Relaxed structures: Cu2NiSiO5

One point defect at a time was put into Cu2NiSiO5: O vacancy (site 1 of 4); Ni-on-Cu antisite (4-fold site); Ni interstitial. The perfect cell has 36 atoms. Its lattice was held, and the atoms relaxed.

A neutral O vacancy (site 1 of 4) in Cu2NiSiO5 (C2/m), 36-atom cell, spin-polarized, relaxed in r2SCAN:
35
Lattice="0 -6.2297 0 0.8315 3.1149 6.9533 -9.3167 0 -0.0261" pbc="T T T"
Cu -7.007 -4.686 0.001
Cu -7.007 -1.543 0.001
O -5.984 -3.115 0.187
O -1.286 0 0.251
Cu -4.363 -3.115 1.353
O -3.224 -4.868 1.756
O -7.945 -4.487 1.811
O -7.945 -1.743 1.811
O -3.224 -1.362 1.756
Cu 0.159 0 1.796
Si -3.859 0 2.418
Si -8.552 -3.115 2.478
O -0.847 -3.115 2.594
O -5.46 0 2.585
O -5.329 -3.115 2.983
Ni -1.898 -4.605 3.43
Ni -1.898 -1.625 3.43
Ni -6.56 -1.494 3.45
Ni -6.56 1.494 3.45
O -3.082 0 3.899
O -7.788 -3.115 3.958
O -2.987 -3.115 4.338
O -7.662 0 4.282
Si 0.038 0 4.352
Si -4.596 -3.115 4.479
O -0.612 -1.353 5.026
O -0.612 1.353 5.026
O -5.235 -1.759 5.151
O -5.235 1.759 5.151
Cu -4.11 0 5.529
Cu 0.634 -3.115 5.652
O -2.502 0 6.702
O -7.197 -3.115 6.845
Cu -1.484 -1.57 6.894
Cu -1.484 1.57 6.894

A neutral O vacancy (site 1 of 4) in Cu2NiSiO5 (C2/m), 36-atom cell, spin-polarized, relaxed in PBEsol (doubtful):
35
Lattice="0 -6.157 0 0.8876 3.0785 6.9877 -9.3298 0 -0.0998" pbc="T T T"
Cu -7.036 -4.637 -0.036
Cu -7.036 -1.52 -0.036
O -5.995 -3.078 0.153
O -1.238 0 0.253
Cu -4.391 -3.078 1.329
O -7.936 -4.482 1.738
O -7.936 -1.675 1.738
O -3.167 -4.782 1.771
O -3.167 -1.375 1.771
Cu -0.082 0 1.938
Si -8.527 -3.078 2.399
Si -3.814 0 2.425
O -0.82 -3.078 2.594
O -5.426 0 2.586
O -5.339 -3.078 2.962
Ni -1.833 -4.586 3.395
Ni -1.833 -1.571 3.395
Ni -6.54 -1.481 3.417
Ni -6.54 1.481 3.417
O -7.761 -3.078 3.892
O -3.007 0 3.905
O -7.644 0 4.199
O -2.957 -3.078 4.298
Si 0.058 0 4.36
Si -4.573 -3.078 4.462
O -0.592 -1.368 5.021
O -0.592 1.368 5.021
O -5.231 -1.707 5.134
O -5.231 1.707 5.134
Cu -4.011 0 5.532
Cu 0.681 -3.078 5.67
O -7.136 -3.078 6.685
O -2.462 0 6.721
Cu -1.415 -1.55 6.917
Cu -1.415 1.55 6.917

A neutral Ni-on-Cu antisite (4-fold site) in Cu2NiSiO5 (C2/m), 36-atom cell, spin-polarized, relaxed in r2SCAN:
36
Lattice="0 -6.2297 0 0.8315 3.1149 6.9533 -9.3167 0 -0.0261" pbc="T T T"
Ni -6.988 -4.672 -0.02
Cu -2.329 -4.672 -0.007
Cu -6.988 -1.557 -0.02
Cu -2.329 -1.557 -0.007
O -5.992 -3.152 0.195
O -1.301 0.002 0.196
Cu -4.376 -3.107 1.393
Cu -9.023 -0.005 1.356
O -7.859 -4.448 1.689
O -3.245 -4.875 1.783
O -7.902 -1.74 1.759
O -3.242 -1.36 1.778
Si -8.531 -3.115 2.394
Si -3.879 -0.004 2.452
O -0.822 -3.126 2.569
O -5.481 -0.01 2.608
O -5.336 -3.088 3.022
O -0.688 0.006 2.998
Ni -6.563 1.489 3.444
Ni -1.919 -4.599 3.469
Ni -1.908 -1.631 3.471
Ni -6.581 -1.489 3.47
O -7.808 -3.142 3.892
O -3.139 -0.006 3.943
O -7.662 0.01 4.306
O -3.005 -3.103 4.372
Si -4.612 -3.115 4.52
Si 0.053 0.004 4.488
O -5.285 -1.782 5.225
O -0.582 -1.354 5.157
O -0.585 1.36 5.162
O -5.241 1.74 5.155
Cu 0.549 -3.122 5.548
Cu -4.12 0.005 5.558
O -7.152 -3.078 6.72
O -2.526 -0.002 6.744

A neutral Ni-on-Cu antisite (4-fold site) in Cu2NiSiO5 (C2/m), 36-atom cell, spin-polarized, relaxed in PBEsol (doubtful):
36
Lattice="0 -6.157 0 0.8876 3.0785 6.9877 -9.3298 0 -0.0998" pbc="T T T"
Ni -6.997 -4.618 -0.075
Cu -6.997 -1.539 -0.075
Cu -2.332 -4.618 -0.025
Cu -2.332 -1.539 -0.025
O -5.999 -3.128 0.153
O -1.287 -0.007 0.187
Cu -9.071 0.003 1.28
Cu -4.413 -3.087 1.358
O -7.811 -4.416 1.647
O -7.851 -1.685 1.705
O -3.19 -4.795 1.79
O -3.176 -1.374 1.768
Si -8.498 -3.071 2.344
Si -3.837 -0.009 2.443
O -0.783 -3.084 2.591
O -5.45 -0.015 2.594
O -5.344 -3.061 2.988
O -0.69 0.016 2.997
Ni -6.565 -1.474 3.438
Ni -6.543 1.474 3.4
Ni -1.893 -4.548 3.46
Ni -1.885 -1.609 3.477
O -7.763 -3.096 3.85
O -3.087 -0.016 3.941
O -7.658 0.015 4.244
O -2.994 -3.073 4.347
Si -4.61 -3.086 4.494
Si 0.06 0.009 4.495
O -0.587 -1.362 5.148
O -5.256 1.685 5.133
O -5.296 -1.741 5.191
O -0.601 1.374 5.17
Cu 0.636 -3.07 5.58
Cu -4.036 -0.003 5.558
O -7.108 -3.029 6.685
O -2.49 0.007 6.75

A neutral Ni interstitial in Cu2NiSiO5 (C2/m), 36-atom cell, spin-polarized, relaxed in PBEsol (doubtful):
37
Lattice="0 -6.157 0 0.8876 3.0785 6.9877 -9.3298 0 -0.0998" pbc="T T T"
O -6.04 -3.042 0.045
O -1.566 -0.378 -0.014
Cu -1.31 -1.831 1.127
Cu -9.099 0.047 1.217
Cu -4.462 -3.182 1.281
O -7.867 -4.52 1.603
O -3.258 -4.975 1.672
O -7.808 -1.782 1.692
O -3.342 -1.576 1.996
Si -8.489 -3.156 2.279
O -0.806 -3.15 2.394
Si -3.942 -0.119 2.442
O -5.552 -0.102 2.517
O -5.399 -3.227 2.891
O -0.792 -0.163 2.866
Ni -1.957 -4.633 3.281
Ni -6.624 1.356 3.314
Ni -6.59 -1.593 3.376
Ni -2.066 -1.658 3.618
O -7.82 -3.193 3.798
O -3.194 0.057 3.955
O -7.708 -0.124 4.157
O -3.038 -3.23 4.346
Si 0.011 -0.125 4.342
Si -4.666 -3.196 4.387
O -0.594 1.346 4.784
O -5.317 -1.843 5.024
O -5.373 1.558 5.002
O -0.66 -1.424 5.1
Cu 0.569 -3.424 5.511
Ni -4.125 0.23 5.546
Cu -1.951 1.349 6.322
O -7.274 -3.075 6.58
O -2.736 -0.32 6.586
Cu -1.615 -1.817 6.804
Cu -6.153 -1.552 6.761
Cu -6.245 1.542 6.858
